Monoclinic Ta2Ru2CN from first principles

This crystal was built from Mo2Ru2CN (Pm; itself made from Mo2N by substitution) by replacing Mo by Ta.

How was it computed?
The geometry is from r2SCAN (our DFT code, 500 eV cutoff) under symmetry constraints. Values from the hybrid HSE06 (our DFT code) follow a separate relaxation.

Computing times, on virtual CPUs of a shared AMD EPYC server
Method | k-points | One run
r2SCAN (our DFT code) | 8×12×7 | 1.8 min on 1 CPU
r2SCAN+SOC (our DFT code) | 8×12×7 | 2 min on 2 CPUs
HSE06 (our DFT code) | 7×10×6 | 74 s on 4 CPUs
HISS (our DFT code) | 7×10×6 | 73 s on 4 CPUs
One run is the wall time to compute the 6-atom cell from scratch, at fixed geometry with those k-points, plus any analysis of its bands, orbitals and charges, which differs between methods.

The formation energy's elemental references include diamond-cubic C. The plasma energy is the unscreened one, from the bands' slopes on the Fermi surface, which was sampled on a fine grid of its own, and not on the k-mesh. It is not the plasmon's energy, which is shifted by transitions between bands. Among metals that have been measured, Drude fits to optical data mostly come within 10% of such values for simple and noble metals. They are up to about 40% lower for transition metals and their compounds, and lower still for strongly correlated ones. The mean over directions is a root mean square. Spin-orbit coupling can matter with Ta: in tests on metals with 5d elements, it lowered the plasma energy by 5% typically and 17% at most. The resistivity is only the part that phonons cause in a perfect, ordered crystal, by the Boltzmann equation with harmonic phonons and no thermal expansion. In tests, half of 74 compounds measured 1.1 to 2 times r2SCAN's value, or 1.2 to 2.1 times PBEsol's, in part from their defects. A quarter measured more, carbides often several times as much, and a few about a third less than was computed. Spin-orbit coupling is left out, and can matter with Ta: in tests with Ta, W, Re, Ir and Pt, leaving it out put the resistivity 4 to 36% low. With a mean free path under about 3 nm a real metal's resistivity begins to saturate. That is left out, and may be why PBEsol puts titanium's and vanadium's about 25% high. Vanadium's is 60% high in r2SCAN, which makes its coupling too strong. The mean over directions is the inverse of the mean conductivity, and is near a polycrystal's value. HSE06 tends to make a metal's bands too wide and its moments too large, so a GGA is often nearer to measurement.

Where are the atoms?
The crystal is monoclinic (Pm). Its primitive cell in POSCAR format:
Ta2Ru2CN
1.0
4.8589 0 -0.2027
0 3.0859 0
-1.8185 0 5.1068
C N Ta Ru
1 1 2 2
Direct
0.5313 0.5 0.0045
0.0316 0 0.0245
0.2218 0 0.7508
0.2617 0.5 0.2541
0.7648 0 0.2632
0.6888 0.5 0.7029

What does the calculation predict?
Formation energy (eV/atom): r2SCAN gives −0.271, HSE06 gives −0.287
Volume per atom (Å³): r2SCAN gives 12.57, HSE06 gives 12.40
Resistivity from phonons at 300 K (mean over directions), in μΩ cm: r2SCAN gives 120.9
Drude plasma energy (mean over directions), in eV: r2SCAN gives 3.13

It has no band gap in r2SCAN, and the states at the Fermi level are mainly Ru d and Ta d. It has none in HSE06 or HISS either. VdW-DF2 in the program VASP disagrees on the volume per atom, giving 13.81 Å³.

What is known of its stability?
At 0 K, r2SCAN finds no imaginary vibration in a supercell of 180 atoms.